Relaxed structures: AlBN2

In AlBN2, every B atom was replaced by Ga or In. Each began in the structure of AlBN2, and the atoms and the lattice relaxed within its symmetry.

AlBN2 (Pmn21), relaxed in SCAN+rVV10 (VASP):
{"group": "Pmn2_1", "cell": {"a": 2.822, "b": 5.011, "c": 4.505}, "sites": [["Al", "2a", 0, 0.0955, 0.4949], ["B", "2a", 0, 0.4166, 0.9963], ["N", "2a", 0, 0.12, 0.9041], ["N", "2a", 0, 0.4465, 0.3548]]}

AlBN2 (Pmn21), relaxed in vdW-DF2 (SIESTA):
{"group": "Pmn2_1", "cell": {"a": 2.903, "b": 5.076, "c": 4.666}, "sites": [["Al", "2a", 0, 0.0935, 0.5002], ["B", "2a", 0, 0.4144, 0.9953], ["N", "2a", 0, 0.1168, 0.901], ["N", "2a", 0, 0.4435, 0.3534]]}

AlGaN2 (Pmn21), relaxed in LDA (GPAW):
{"group": "Pmn2_1", "cell": {"a": 3.144, "b": 5.449, "c": 5.084}, "sites": [["Al", "2a", 0, 0.0804, 0.4978], ["Ga", "2a", 0, 0.4134, 0.9982], ["N", "2a", 0, 0.0727, 0.8709], ["N", "2a", 0, 0.4067, 0.383]]}

AlGaN2 (Pmn21), relaxed in SCAN+rVV10 (VASP):
{"group": "Pmn2_1", "cell": {"a": 3.138, "b": 5.429, "c": 5.083}, "sites": [["Al", "2a", 0, 0.0806, 0.4976], ["Ga", "2a", 0, 0.4148, 0.9987], ["N", "2a", 0, 0.0748, 0.8717], ["N", "2a", 0, 0.4086, 0.382]]}

AlGaN2 (Pmn21), relaxed in vdW-DF2 (SIESTA):
{"group": "Pmn2_1", "cell": {"a": 3.227, "b": 5.599, "c": 5.244}, "sites": [["Al", "2a", 0, 0.0804, 0.4985], ["Ga", "2a", 0, 0.4138, 0.9987], ["N", "2a", 0, 0.0718, 0.8701], ["N", "2a", 0, 0.4062, 0.3826]]}

AlInN2 (Pmn21), relaxed in r2SCAN (VASP):
{"group": "Pmn2_1", "cell": {"a": 3.295, "b": 5.861, "c": 5.281}, "sites": [["Al", "2a", 0, 0.0803, 0.4951], ["In", "2a", 0, 0.4007, 0.9941], ["N", "2a", 0, 0.0499, 0.8593], ["N", "2a", 0, 0.3869, 0.4015]]}

AlInN2 (Pmn21), relaxed in SCAN+rVV10 (VASP):
{"group": "Pmn2_1", "cell": {"a": 3.286, "b": 5.846, "c": 5.259}, "sites": [["Al", "2a", 0, 0.0799, 0.4966], ["In", "2a", 0, 0.4011, 0.9918], ["N", "2a", 0, 0.05, 0.861], ["N", "2a", 0, 0.3864, 0.4007]]}

AlInN2 (Pmn21), relaxed in vdW-DF2 (SIESTA):
{"group": "Pmn2_1", "cell": {"a": 3.388, "b": 6.039, "c": 5.47}, "sites": [["Al", "2a", 0, 0.0794, 0.4961], ["In", "2a", 0, 0.4021, 0.9955], ["N", "2a", 0, 0.0485, 0.8575], ["N", "2a", 0, 0.384, 0.401]]}
